Relaxed structures: AuCu5Sn5Bi

One point defect at a time was put into AuCu5Sn5Bi: Sn vacancy (site 1 of 5); Cu-on-Sn antisite (site 2 of 5). The perfect cell has 24 atoms. Its lattice was held, and the atoms relaxed.

AuCu5Sn5Bi (P1), relaxed in r2SCAN:
24
Lattice="0.0008 -4.212 5.1371 -0.0008 -4.212 -5.1371 10.994 2.106 0.0017" pbc="T T T"
Cu 0.038 -4.212 -5.119
Sn 8.525 -2.108 -3.859
Sn 4.943 -4.216 -3.735
Cu 0.003 -4.213 -2.613
Cu 7.312 -4.21 -2.572
Cu 3.67 -2.107 -2.566
Sn 2.367 -4.21 -1.384
Bi 9.763 -4.209 -1.279
Sn 6.19 -2.102 -1.304
Bi 9.763 0.003 -1.279
Au 3.688 -6.32 -0.006
Cu 0.038 -4.212 0.019
Cu 7.28 -4.21 0.025
Au 3.688 -2.108 -0.006
Cu 7.28 0.002 0.025
Sn 1.188 -6.322 1.303
Sn 1.188 -2.11 1.303
Sn 8.526 -2.108 1.278
Sn 4.944 -4.216 1.403
Cu 0.004 -4.213 2.524
Cu 7.313 -4.21 2.565
Cu 3.671 -2.107 2.571
Sn 2.367 -4.21 3.753
Sn 6.191 -2.102 3.833

AuCu5Sn5Bi (P1), relaxed in PBEsol:
24
Lattice="0.0018 -4.1902 5.1001 -0.0018 -4.1902 -5.1001 10.9346 2.0951 0.0039" pbc="T T T"
Cu 0.035 -4.19 -5.084
Sn 8.486 -2.097 -3.831
Sn 4.917 -4.195 -3.711
Cu 0.002 -4.19 -2.59
Cu 7.274 -4.188 -2.551
Cu 3.649 -2.097 -2.548
Sn 2.353 -4.189 -1.37
Bi 9.708 -4.187 -1.266
Sn 6.157 -2.09 -1.291
Bi 9.708 0.003 -1.266
Au 3.666 -6.288 -0.005
Cu 0.037 -4.19 0.016
Cu 7.242 -4.188 0.026
Au 3.666 -2.098 -0.005
Cu 7.242 0.002 0.026
Sn 1.176 -6.289 1.291
Sn 1.176 -2.099 1.291
Sn 8.488 -2.097 1.269
Sn 4.919 -4.195 1.389
Cu 0.004 -4.19 2.51
Cu 7.276 -4.188 2.549
Cu 3.651 -2.097 2.552
Sn 2.355 -4.189 3.73
Sn 6.159 -2.09 3.809

A neutral Sn vacancy (site 1 of 5) in AuCu5Sn5Bi (P1), 24-atom cell, relaxed in r2SCAN:
23
Lattice="0.0008 -4.212 5.1371 -0.0008 -4.212 -5.1371 10.994 2.106 0.0017" pbc="T T T"
Cu 0.014 -4.218 -5.113
Sn 8.502 -2.103 -3.889
Sn 4.933 -4.218 -3.573
Cu 0.029 -4.189 -2.633
Cu 7.392 -4.186 -2.554
Cu 3.7 -2.016 -2.58
Bi 9.857 -4.155 -1.265
Sn 6.159 -2.116 -1.31
Bi 9.776 -0.039 -1.264
Au 3.672 -6.392 -0.027
Cu 7.341 -4.191 -0.004
Au 3.666 -2.053 -0.028
Cu 7.208 -0.023 0.042
Cu 0.016 -4.191 0.076
Sn 4.944 -4.22 1.21
Sn 1.222 -6.31 1.317
Sn 1.216 -2.099 1.309
Sn 8.49 -2.111 1.307
Cu 10.963 -2.116 2.544
Cu 7.256 -4.236 2.556
Cu 3.701 -2.21 2.555
Sn 2.332 -4.217 3.751
Sn 6.177 -2.102 3.834

A neutral Sn vacancy (site 1 of 5) in AuCu5Sn5Bi (P1), 24-atom cell, relaxed in PBEsol:
23
Lattice="0.0018 -4.1902 5.1001 -0.0018 -4.1902 -5.1001 10.9346 2.0951 0.0039" pbc="T T T"
Cu 0.012 -4.196 -5.075
Sn 8.471 -2.094 -3.852
Sn 4.897 -4.196 -3.566
Cu 0.042 -4.167 -2.596
Cu 3.671 -2.014 -2.56
Cu 7.345 -4.169 -2.537
Bi 9.793 -4.137 -1.253
Sn 6.125 -2.106 -1.298
Bi 9.713 -0.034 -1.252
Au 3.648 -6.349 -0.026
Cu 7.3 -4.174 -0.001
Au 3.643 -2.049 -0.027
Cu 7.173 -0.021 0.041
Cu 0.036 -4.168 0.059
Sn 4.915 -4.196 1.215
Sn 1.21 -6.279 1.307
Sn 1.205 -2.085 1.303
Sn 8.46 -2.1 1.292
Cu 7.223 -4.213 2.539
Cu 3.673 -2.189 2.538
Cu 10.904 -2.104 2.526
Sn 2.32 -4.194 3.728
Sn 6.144 -2.092 3.809

A neutral Cu-on-Sn antisite (site 2 of 5) in AuCu5Sn5Bi (P1), 24-atom cell, relaxed in r2SCAN:
24
Lattice="0.0008 -4.212 5.1371 -0.0008 -4.212 -5.1371 10.994 2.106 0.0017" pbc="T T T"
Cu 0.105 -4.172 -5.086
Sn 8.573 -2.079 -3.861
Sn 4.936 -4.17 -3.753
Cu 0.022 -4.203 -2.632
Cu 7.353 -4.202 -2.574
Cu 3.591 -2.118 -2.578
Sn 2.345 -4.186 -1.415
Bi 9.832 -0.004 -1.353
Sn 6.201 -2.093 -1.316
Bi 9.813 -4.224 -1.199
Au 3.47 -6.334 0.015
Cu 0.075 -4.263 0.047
Cu 7.27 -4.225 0.015
Au 3.717 -2.094 -0.009
Cu 7.32 0.03 0.019
Sn 1.212 -2.121 1.292
Sn 8.532 -2.117 1.278
Cu 1.166 -6.312 1.43
Sn 4.903 -4.264 1.378
Cu 0.006 -4.236 2.501
Cu 7.307 -4.203 2.564
Cu 3.705 -2.101 2.58
Sn 2.345 -4.24 3.698
Sn 6.14 -2.099 3.842

A neutral Cu-on-Sn antisite (site 2 of 5) in AuCu5Sn5Bi (P1), 24-atom cell, relaxed in PBEsol:
24
Lattice="0.0018 -4.1902 5.1001 -0.0018 -4.1902 -5.1001 10.9346 2.0951 0.0039" pbc="T T T"
Cu 0.117 -4.127 -5.048
Sn 8.531 -2.069 -3.831
Sn 4.91 -4.15 -3.737
Cu 0.019 -4.171 -2.605
Cu 7.308 -4.186 -2.553
Cu 3.578 -2.111 -2.563
Sn 2.334 -4.161 -1.407
Sn 6.169 -2.083 -1.305
Bi 9.781 0 -1.312
Bi 9.756 -4.198 -1.204
Au 3.431 -6.307 0.013
Cu 0.085 -4.255 0.05
Cu 7.237 -4.203 0.016
Au 3.694 -2.085 -0.01
Cu 7.282 0.029 0.02
Sn 1.196 -2.105 1.28
Sn 8.495 -2.105 1.269
Cu 1.15 -6.276 1.423
Sn 4.88 -4.246 1.357
Cu 0.002 -4.215 2.491
Cu 7.272 -4.177 2.55
Cu 3.682 -2.093 2.559
Sn 2.335 -4.23 3.661
Sn 6.097 -2.089 3.825
